Relaxed structures: PdSnS4

In PdSnS4, one S atom in 36 (next to 1 Pd and 2 Sn) was replaced by P or Br. All runs used one cell of 54 atoms, in which the atoms and the lattice relaxed.

P substituting for S (next to 1 Pd and 2 Sn) in PdSnS4 (C2/m), 1 in 36, spin-polarized, relaxed in r2SCAN+D3(BJ):
54
Lattice="6.6138 5.4276 -6.1693 -6.6138 5.4276 6.1693 10.0619 0 5.9701" pbc="T T T"
P 7.686 5.428 -4.059
Sn 11.649 5.428 -3.172
S 4.571 5.428 -2.232
S 12.547 5.428 -0.799
S 1.45 1.823 -0.685
S 7.005 3.598 -0.683
S 1.449 5.428 -0.696
S 7.005 7.257 -0.683
S 1.45 9.032 -0.685
Pd 5.537 1.81 -0.051
Pd 11.097 3.621 -0.137
Pd 5.567 5.428 -0.059
Pd 11.097 7.234 -0.137
Pd 5.537 9.045 -0.051
Pd 0.013 3.626 -0.004
Pd 0.013 7.229 -0.004
S 9.658 5.428 0.535
S 4.114 3.628 0.6
S 4.114 7.228 0.6
S 12.143 3.615 2.018
S 12.143 7.24 2.018
S 6.585 1.814 2.101
S 6.591 5.428 2.112
S 6.585 9.041 2.101
S 1.078 3.67 2.15
S 1.078 7.186 2.15
Sn 10.576 5.428 2.912
Sn 5.01 3.621 2.986
Sn 5.01 7.235 2.986
Sn -0.446 1.841 3.07
Sn -0.525 5.428 3.054
Sn -0.446 9.015 3.07
S 9.01 3.618 3.818
S 9.01 7.237 3.818
S 3.434 1.797 3.863
S -2.078 3.601 3.938
S 3.439 5.428 3.883
S -2.078 7.254 3.938
S 3.434 9.058 3.863
S 5.925 3.611 5.361
S 5.925 7.245 5.361
S 0.361 5.428 5.452
Pd 4.494 5.428 6.035
Pd -6.582 5.428 6.166
S 8.627 5.428 6.643
S 8.665 1.802 6.654
S 3.056 3.616 6.696
S 3.056 7.24 6.696
S 8.665 9.053 6.654
S -2.541 5.428 6.806
S 5.544 5.428 8.194
Sn 3.951 3.631 9.084
Sn 3.951 7.224 9.084
S 2.371 5.428 9.902

P substituting for S (next to 1 Pd and 2 Sn) in PdSnS4 (C2/m), 1 in 36, spin-polarized, relaxed in rVV10:
54
Lattice="6.6425 5.5271 -6.3401 -6.6425 5.5271 6.3401 10.0111 0 6.0343" pbc="T T T"
P 7.794 5.527 -4.209
Sn 6.16 3.702 -3.205
Sn 6.16 7.352 -3.205
S 4.493 5.527 -2.288
S 12.567 5.527 -0.882
S 1.476 1.853 -0.699
S 7.018 3.678 -0.736
S 1.475 5.527 -0.7
S 7.018 7.376 -0.736
S 1.476 9.202 -0.699
Pd 11.088 3.689 -0.207
Pd 11.088 7.365 -0.207
Pd 5.532 1.847 -0.088
Pd 5.544 5.527 -0.088
Pd 5.532 9.207 -0.088
Pd 0.011 3.688 0
Pd 0.011 7.366 0
S 9.62 5.527 0.479
S 4.07 3.69 0.585
S 4.07 7.364 0.585
S 12.148 3.682 1.991
S 12.148 7.372 1.991
S 6.596 1.85 2.101
S 6.598 5.527 2.116
S 6.596 9.204 2.101
S 1.09 3.72 2.189
S 1.09 7.334 2.189
Sn 10.548 5.527 2.911
Sn 5.019 0 3.027
Sn 4.987 3.686 3.019
Sn 4.987 7.368 3.019
Sn -0.545 5.527 3.126
S 8.945 3.685 3.842
S 8.945 7.369 3.842
S 3.377 1.826 3.925
S 3.382 5.527 3.945
S 3.377 9.228 3.925
S -2.124 3.659 4.029
S -2.124 7.395 4.029
S 5.915 3.676 5.447
S 5.915 7.378 5.447
S 0.351 5.527 5.574
Pd 4.454 5.527 6.135
Pd -6.615 5.527 6.34
S 8.577 1.83 6.726
S 8.551 5.527 6.724
S 8.577 9.224 6.726
S 2.988 3.679 6.807
S 2.988 7.375 6.807
S -2.598 5.527 6.953
S 5.52 5.527 8.334
Sn 3.891 3.698 9.25
Sn 3.891 7.356 9.25
S 2.277 5.527 10.085

P substituting for S (next to 1 Pd and 2 Sn) in PdSnS4 (C2/m), 1 in 36, spin-polarized, relaxed in r2SCAN+rVV10:
54
Lattice="6.6329 5.4312 -6.1721 -6.6329 5.4312 6.1721 10.0957 0 5.9781" pbc="T T T"
P 7.706 5.431 -4.061
Sn 11.685 5.431 -3.171
S 4.586 5.431 -2.231
S 12.584 5.431 -0.795
S 1.452 1.824 -0.685
S 7.025 3.6 -0.681
S 1.451 5.431 -0.696
S 7.025 7.262 -0.681
S 1.452 9.038 -0.685
Pd 11.132 3.624 -0.134
Pd 5.585 5.431 -0.058
Pd 11.132 7.239 -0.134
Pd 5.556 1.811 -0.049
Pd 0.013 3.628 -0.004
Pd 0.013 7.234 -0.004
Pd 5.556 9.051 -0.049
S 9.691 5.431 0.538
S 4.129 3.63 0.601
S 4.129 7.233 0.601
S 12.18 3.617 2.023
S 12.18 7.245 2.023
S 6.605 1.815 2.104
S 6.612 5.431 2.115
S 6.605 9.047 2.104
S 1.08 3.672 2.151
S 1.08 7.19 2.151
Sn 10.61 5.431 2.917
Sn 5.027 3.623 2.99
Sn 5.027 7.239 2.99
Sn -0.448 1.843 3.073
Sn -0.525 5.431 3.057
Sn -0.448 9.02 3.073
S 9.041 3.62 3.825
S 9.041 7.242 3.825
S 3.448 1.798 3.868
S -2.081 3.604 3.942
S 3.454 5.431 3.888
S -2.081 7.258 3.942
S 3.448 9.064 3.868
S 5.944 3.613 5.368
S 5.944 7.249 5.368
S 0.363 5.431 5.456
Pd 4.509 5.431 6.042
Pd -6.601 5.431 6.169
S 8.696 1.804 6.662
S 3.069 3.618 6.702
S 8.659 5.431 6.651
S 3.069 7.245 6.702
S 8.696 9.059 6.662
S -2.543 5.431 6.81
S 5.561 5.431 8.202
Sn 3.966 3.633 9.093
Sn 3.966 7.229 9.093
S 2.383 5.431 9.911

Br substituting for S (next to 1 Pd and 2 Sn) in PdSnS4 (C2/m), 1 in 36, spin-polarized, relaxed in r2SCAN+D3(BJ):
54
Lattice="6.7346 5.411 -6.1466 -6.7346 5.411 6.1466 10.3129 0 6.0212" pbc="T T T"
Br 8.01 5.411 -3.717
S 4.625 5.411 -2.213
S 7.098 3.594 -0.752
S 7.098 7.227 -0.752
S 1.404 1.792 -0.698
S 1.42 5.411 -0.671
S 12.866 5.411 -0.74
S 1.404 9.03 -0.698
Pd 5.683 5.411 -0.055
Pd 5.674 1.798 -0.033
Pd 5.674 9.024 -0.033
S 4.247 3.608 0.648
S 9.949 5.411 0.576
S 4.247 7.213 0.648
S 6.774 1.815 2.094
S 12.41 3.602 2.096
S 6.768 5.411 2.086
S 12.41 7.22 2.096
S 6.774 9.007 2.094
S 1.017 3.587 2.167
S 1.017 7.234 2.167
Sn 5.204 3.612 3.015
Sn -0.543 5.411 3.049
Sn 10.831 5.411 2.966
Sn 5.204 7.21 3.015
Sn -0.657 1.89 3.067
Sn -0.657 8.932 3.067
S 3.648 1.811 3.909
S 9.243 3.612 3.862
S 3.614 5.411 3.885
S 9.243 7.21 3.862
S 3.648 9.011 3.909
S -2.176 3.655 3.974
S -2.176 7.167 3.974
S 6.108 3.616 5.399
S 0.384 5.411 5.418
S 6.108 7.206 5.399
Pd 10.293 3.604 6.021
Pd 10.293 7.218 6.021
Pd 4.671 1.805 6.064
Pd 4.647 5.411 6.055
Pd 4.671 9.017 6.064
S 8.864 1.788 6.706
S 3.207 3.595 6.706
S 8.85 5.411 6.704
S 3.207 7.227 6.706
S 8.864 9.034 6.706
S -2.482 5.411 6.823
S 5.674 5.411 8.221
Sn 4.072 3.617 9.1
Sn 4.072 7.205 9.1
Sn -1.502 5.411 9.178
S 2.444 5.411 9.836
Pd 3.538 5.411 12.104

Br substituting for S (next to 1 Pd and 2 Sn) in PdSnS4 (C2/m), 1 in 36, spin-polarized, relaxed in rVV10:
54
Lattice="6.7149 5.5286 -6.3073 -6.7149 5.5286 6.3073 10.2058 0 6.0943" pbc="T T T"
Br 8.009 5.529 -3.862
S 4.558 5.529 -2.278
S 7.083 3.677 -0.798
S 12.802 5.529 -0.809
S 7.083 7.38 -0.798
S 1.428 1.828 -0.712
S 1.447 5.529 -0.682
S 1.428 9.23 -0.712
Pd 5.637 1.838 -0.063
Pd 5.64 5.529 -0.086
S 9.837 5.529 0.533
S 4.179 3.684 0.629
S 4.179 7.373 0.629
S 6.752 1.856 2.106
S 12.344 3.681 2.078
S 6.742 5.529 2.097
S 12.344 7.376 2.078
S 6.752 9.202 2.106
S 1.04 3.66 2.206
S 1.04 7.397 2.206
Sn 10.736 5.529 2.975
Sn -0.683 1.937 3.136
Sn 5.145 3.691 3.05
Sn -0.538 5.529 3.115
Sn 5.145 7.366 3.05
Sn -0.683 9.12 3.136
S 9.118 3.691 3.898
S 3.525 5.529 3.947
S 9.118 7.366 3.898
S 3.565 1.853 3.976
S 3.565 9.205 3.976
S -2.216 3.742 4.066
S -2.216 7.315 4.066
S 6.064 3.696 5.488
S 0.394 5.529 5.54
S 6.064 7.361 5.488
Pd 10.189 3.681 6.096
Pd 10.189 7.377 6.096
Pd 4.604 1.845 6.168
Pd -1.078 3.691 6.244
Pd 4.577 5.529 6.156
Pd 4.604 9.212 6.168
S 8.735 1.825 6.789
S 3.114 3.674 6.822
S 8.724 5.529 6.791
S 3.114 7.383 6.822
S 8.735 9.232 6.789
S -2.521 5.529 6.962
S 5.627 5.529 8.359
Sn 3.998 3.693 9.267
Sn 3.998 7.364 9.267
Sn -1.535 5.529 9.376
S 2.343 5.529 10.04
Pd 3.45 5.529 12.337

Br substituting for S (next to 1 Pd and 2 Sn) in PdSnS4 (C2/m), 1 in 36, spin-polarized, relaxed in r2SCAN+rVV10:
54
Lattice="6.7552 5.414 -6.1481 -6.7552 5.414 6.1481 10.3512 0 6.03" pbc="T T T"
Br 8.034 5.414 -3.716
S 4.642 5.414 -2.212
S 7.12 3.596 -0.75
S 7.12 7.232 -0.75
S 1.406 1.793 -0.698
S 1.423 5.414 -0.671
S 12.907 5.414 -0.736
S 1.406 9.035 -0.698
Pd 5.703 5.414 -0.053
Pd 5.693 1.799 -0.031
Pd 5.693 9.029 -0.031
S 9.986 5.414 0.581
S 4.265 3.611 0.65
S 4.265 7.217 0.65
S 6.796 1.815 2.097
S 12.452 3.604 2.102
S 6.79 5.414 2.09
S 12.452 7.224 2.102
S 6.796 9.013 2.097
S 1.02 3.589 2.168
S 1.02 7.239 2.168
Sn 5.223 3.614 3.02
Sn 10.87 5.414 2.973
Sn 5.223 7.214 3.02
Sn -0.657 1.891 3.068
Sn -0.545 5.414 3.051
Sn -0.657 8.937 3.068
S 3.664 1.812 3.914
S 9.279 3.614 3.87
S 3.631 5.414 3.891
S 9.279 7.214 3.87
S 3.664 9.016 3.914
S -2.179 3.657 3.977
S -2.179 7.171 3.977
S 6.129 3.618 5.405
S 0.384 5.414 5.422
S 6.129 7.21 5.405
Pd 10.331 3.606 6.03
Pd 10.331 7.222 6.03
Pd 4.689 1.806 6.07
Pd 4.666 5.414 6.062
Pd 4.689 9.022 6.07
S 8.9 1.789 6.714
S 3.223 3.597 6.712
S 8.886 5.414 6.712
S 3.223 7.231 6.712
S 8.9 9.039 6.714
S -2.486 5.414 6.826
S 5.696 5.414 8.228
Sn 4.091 3.619 9.108
Sn 4.091 7.209 9.108
Sn -1.504 5.414 9.184
S 2.461 5.414 9.846
Pd 3.555 5.414 12.115
